Crystal record: La4AgAuGa4 (Cm)

This crystal was derived from La2AgSi2 (C2/m) by replacing 50% of the Ag by Au in an ordered pattern, then replacing Si by Ga.

Method
Structure relaxed by PBEsol in the program VASP. Relaxed separately: the machine-learned potential PET-OMAD-S.

Computing times, on virtual CPUs of a shared Intel Xeon server
Method | k-points | One run
PBEsol (VASP) | 8×8×3 | 4.2 min on 8 CPUs
PET-OMAD-S | n/a | under 1 s on 1 CPU
One run is the wall time to compute the 10-atom cell from scratch, at fixed geometry with those k-points, plus any analysis of its bands, orbitals and charges, which differs between methods.

The density of states is a broadened average over interpolated bands, and can be 20% or more from the value at the Fermi level itself.

Structure
{"space_group": "Cm (No. 8)", "abc_angstrom": [10.797, 4.613, 11.065], "angles": [90, 118.72, 90], "sites": [["Ga", "2a", 0.9205, 0, 0.0565], ["Ga", "2a", 0.0804, 0, 0.945], ["Ga", "2a", 0.6271, 0, 0.6061], ["Ga", "2a", 0.3741, 0, 0.3937], ["Au", "2a", 0.6154, 0, 0.8459], ["Ag", "2a", 0.3799, 0, 0.1508], ["La", "2a", 0.9243, 0, 0.6151], ["La", "2a", 0.0797, 0, 0.3887], ["La", "2a", 0.6893, 0, 0.1714], ["La", "2a", 0.3092, 0, 0.8268]]}

Properties
Property | PBEsol | PET-OMAD-S
Formation energy (eV/atom) | −0.618 | −0.673
Volume per atom (Å³) | 24.17 | 23.86
Bulk modulus (GPa) | n/a | 62
Density of states at E_F (states/eV per atom) | 0.83 | n/a

It has no band gap in PBEsol, and the states at the Fermi level are mainly La d and Ga p. PBEsol in the program GPAW has no result, as it didn't converge within the allowed steps.

Stability
At 0 K, PET-OMAD-S finds no imaginary vibration in a supercell of 40 atoms.